Relaxed structures: Pb7SnS6Se2

Biaxial strain was applied to Pb7SnS6Se2 in the (100) plane. Positive strain is tensile. Indices refer to the conventional cell of the ordered crystal (C2/m). The atoms and the rest of the lattice relaxed, so that the only stress is the imposed one.

Pb7SnS6Se2 (C2/m), relaxed in PBEsol (VASP):
{"group": "C2/m", "cell": {"a": 13.908, "b": 4.198, "c": 14.535, "beta": 100.03}, "sites": [["Pb", "2c", 0, 0, 0.5], ["Pb", "4i", 0.0017, 0.5, 0.2442], ["Pb", "4i", 0.2453, 0.5, 0.6338], ["Pb", "4i", 0.2476, 0, 0.8779], ["S", "4i", 0.1193, 0, 0.691], ["S", "4i", 0.1214, 0.5, 0.9416], ["S", "4i", 0.1263, 0, 0.1807], ["Se", "4i", 0.129, 0.5, 0.4359], ["Sn", "2a", 0, 0, 0]]}

Pb7SnS6Se2 (C2/m), relaxed in r2SCAN (VASP):
{"group": "C2/m", "cell": {"a": 14.083, "b": 4.249, "c": 14.716, "beta": 100.05}, "sites": [["Pb", "2c", 0, 0, 0.5], ["Pb", "4i", 0.0005, 0.5, 0.2442], ["Pb", "4i", 0.2459, 0.5, 0.6332], ["Pb", "4i", 0.2491, 0, 0.8781], ["S", "4i", 0.1199, 0, 0.691], ["S", "4i", 0.1217, 0.5, 0.9415], ["S", "4i", 0.1261, 0, 0.181], ["Se", "4i", 0.1285, 0.5, 0.4357], ["Sn", "2a", 0, 0, 0]]}

Pb7SnS6Se2 (C2/m), -0.5% biaxial strain in the (100) plane, relaxed in HSE06 (VASP):
{"group": "C2/m", "cell": {"a": 14.138, "b": 4.218, "c": 14.625, "beta": 99.96}, "sites": [["Pb", "2c", 0, 0, 0.5], ["Pb", "4i", 0.0001, 0.5, 0.2443], ["Pb", "4i", 0.246, 0.5, 0.6329], ["Pb", "4i", 0.2496, 0, 0.8781], ["S", "4i", 0.12, 0, 0.6908], ["S", "4i", 0.1219, 0.5, 0.9413], ["S", "4i", 0.126, 0, 0.1812], ["Se", "4i", 0.1284, 0.5, 0.4359], ["Sn", "2a", 0, 0, 0]]}

Pb7SnS6Se2 (C2/m), -0.5% biaxial strain in the (100) plane, relaxed in PBEsol (VASP):
{"group": "C2/m", "cell": {"a": 13.982, "b": 4.177, "c": 14.463, "beta": 99.92}, "sites": [["Pb", "2c", 0, 0, 0.5], ["Pb", "4i", 0.0019, 0.5, 0.2441], ["Pb", "4i", 0.2452, 0.5, 0.6338], ["Pb", "4i", 0.2475, 0, 0.8779], ["S", "4i", 0.1192, 0, 0.6911], ["S", "4i", 0.1213, 0.5, 0.9416], ["S", "4i", 0.1264, 0, 0.1806], ["Se", "4i", 0.1291, 0.5, 0.4359], ["Sn", "2a", 0, 0, 0]]}

Pb7SnS6Se2 (C2/m), -0.5% biaxial strain in the (100) plane, relaxed in r2SCAN (VASP):
{"group": "C2/m", "cell": {"a": 14.151, "b": 4.228, "c": 14.641, "beta": 99.94}, "sites": [["Pb", "2c", 0, 0, 0.5], ["Pb", "4i", 0.0007, 0.5, 0.2441], ["Pb", "4i", 0.2458, 0.5, 0.6331], ["Pb", "4i", 0.2489, 0, 0.8781], ["S", "4i", 0.1198, 0, 0.691], ["S", "4i", 0.1216, 0.5, 0.9414], ["S", "4i", 0.1261, 0, 0.181], ["Se", "4i", 0.1286, 0.5, 0.4358], ["Sn", "2a", 0, 0, 0]]}

Pb7SnS6Se2 (C2/m), -1% biaxial strain in the (100) plane, relaxed in HSE06 (VASP):
{"group": "C2/m", "cell": {"a": 14.203, "b": 4.197, "c": 14.552, "beta": 99.86}, "sites": [["Pb", "2c", 0, 0, 0.5], ["Pb", "4i", 0.0002, 0.5, 0.2442], ["Pb", "4i", 0.2458, 0.5, 0.6328], ["Pb", "4i", 0.2495, 0, 0.878], ["S", "4i", 0.1199, 0, 0.6908], ["S", "4i", 0.1219, 0.5, 0.9413], ["S", "4i", 0.126, 0, 0.1812], ["Se", "4i", 0.1285, 0.5, 0.4359], ["Sn", "2a", 0, 0, 0]]}

Pb7SnS6Se2 (C2/m), -1% biaxial strain in the (100) plane, relaxed in PBEsol (VASP):
{"group": "C2/m", "cell": {"a": 14.047, "b": 4.156, "c": 14.39, "beta": 99.83}, "sites": [["Pb", "2c", 0, 0, 0.5], ["Pb", "4i", 0.002, 0.5, 0.2441], ["Pb", "4i", 0.2451, 0.5, 0.6338], ["Pb", "4i", 0.2473, 0, 0.8779], ["S", "4i", 0.119, 0, 0.6911], ["S", "4i", 0.1212, 0.5, 0.9416], ["S", "4i", 0.1264, 0, 0.1805], ["Se", "4i", 0.1292, 0.5, 0.436], ["Sn", "2a", 0, 0, 0]]}

Pb7SnS6Se2 (C2/m), -1% biaxial strain in the (100) plane, relaxed in r2SCAN (VASP):
{"group": "C2/m", "cell": {"a": 14.219, "b": 4.207, "c": 14.568, "beta": 99.84}, "sites": [["Pb", "2c", 0, 0, 0.5], ["Pb", "4i", 0.0008, 0.5, 0.2441], ["Pb", "4i", 0.2457, 0.5, 0.6331], ["Pb", "4i", 0.2488, 0, 0.878], ["S", "4i", 0.1197, 0, 0.6909], ["S", "4i", 0.1216, 0.5, 0.9414], ["S", "4i", 0.1261, 0, 0.1809], ["Se", "4i", 0.1287, 0.5, 0.4359], ["Sn", "2a", 0, 0, 0]]}

Pb7SnS6Se2 (C2/m), -1.5% biaxial strain in the (100) plane, relaxed in HSE06 (VASP):
{"group": "C2/m", "cell": {"a": 14.268, "b": 4.176, "c": 14.478, "beta": 99.76}, "sites": [["Pb", "2c", 0, 0, 0.5], ["Pb", "4i", 0.0004, 0.5, 0.2442], ["Pb", "4i", 0.2457, 0.5, 0.6328], ["Pb", "4i", 0.2494, 0, 0.878], ["S", "4i", 0.1198, 0, 0.6908], ["S", "4i", 0.1219, 0.5, 0.9412], ["S", "4i", 0.126, 0, 0.1812], ["Se", "4i", 0.1286, 0.5, 0.436], ["Sn", "2a", 0, 0, 0]]}

Pb7SnS6Se2 (C2/m), -1.5% biaxial strain in the (100) plane, relaxed in PBEsol (VASP):
{"group": "C2/m", "cell": {"a": 14.117, "b": 4.135, "c": 14.317, "beta": 99.73}, "sites": [["Pb", "2c", 0, 0, 0.5], ["Pb", "4i", 0.0022, 0.5, 0.244], ["Pb", "4i", 0.245, 0.5, 0.6339], ["Pb", "4i", 0.2472, 0, 0.8779], ["S", "4i", 0.1189, 0, 0.6911], ["S", "4i", 0.1211, 0.5, 0.9416], ["S", "4i", 0.1264, 0, 0.1804], ["Se", "4i", 0.1293, 0.5, 0.4361], ["Sn", "2a", 0, 0, 0]]}

Pb7SnS6Se2 (C2/m), -1.5% biaxial strain in the (100) plane, relaxed in r2SCAN (VASP):
{"group": "C2/m", "cell": {"a": 14.286, "b": 4.186, "c": 14.494, "beta": 99.74}, "sites": [["Pb", "2c", 0, 0, 0.5], ["Pb", "4i", 0.001, 0.5, 0.244], ["Pb", "4i", 0.2455, 0.5, 0.6331], ["Pb", "4i", 0.2487, 0, 0.8779], ["S", "4i", 0.1196, 0, 0.6909], ["S", "4i", 0.1216, 0.5, 0.9413], ["S", "4i", 0.1261, 0, 0.1809], ["Se", "4i", 0.1288, 0.5, 0.436], ["Sn", "2a", 0, 0, 0]]}

Pb7SnS6Se2 (C2/m), -1.5% biaxial strain in the (100) plane, other dimensions held, relaxed in HSE06 (VASP):
{"group": "C2/m", "cell": {"a": 14.066, "b": 4.176, "c": 14.478, "beta": 99.91}, "sites": [["Pb", "2c", 0, 0, 0.5], ["Pb", "4i", 0.001, 0.5, 0.2442], ["Pb", "4i", 0.2455, 0.5, 0.6331], ["Pb", "4i", 0.2486, 0, 0.8779], ["S", "4i", 0.1196, 0, 0.6908], ["S", "4i", 0.1217, 0.5, 0.9414], ["S", "4i", 0.1262, 0, 0.1811], ["Se", "4i", 0.1288, 0.5, 0.436], ["Sn", "2a", 0, 0, 0]]}

Pb7SnS6Se2 (C2/m), -1.5% biaxial strain in the (100) plane, other dimensions held, relaxed in PBEsol (VASP):
{"group": "C2/m", "cell": {"a": 13.901, "b": 4.135, "c": 14.317, "beta": 99.89}, "sites": [["Pb", "2c", 0, 0, 0.5], ["Pb", "4i", 0.0026, 0.5, 0.2441], ["Pb", "4i", 0.2449, 0.5, 0.6342], ["Pb", "4i", 0.2466, 0, 0.8779], ["S", "4i", 0.1186, 0, 0.6911], ["S", "4i", 0.1209, 0.5, 0.9417], ["S", "4i", 0.1266, 0, 0.1802], ["Se", "4i", 0.1296, 0.5, 0.4361], ["Sn", "2a", 0, 0, 0]]}

Pb7SnS6Se2 (C2/m), -1.5% biaxial strain in the (100) plane, other dimensions held, relaxed in r2SCAN (VASP):
{"group": "C2/m", "cell": {"a": 14.076, "b": 4.186, "c": 14.494, "beta": 99.89}, "sites": [["Pb", "2c", 0, 0, 0.5], ["Pb", "4i", 0.0017, 0.5, 0.2441], ["Pb", "4i", 0.2453, 0.5, 0.6334], ["Pb", "4i", 0.2478, 0, 0.878], ["S", "4i", 0.1192, 0, 0.691], ["S", "4i", 0.1214, 0.5, 0.9415], ["S", "4i", 0.1264, 0, 0.1807], ["Se", "4i", 0.129, 0.5, 0.4359], ["Sn", "2a", 0, 0, 0]]}
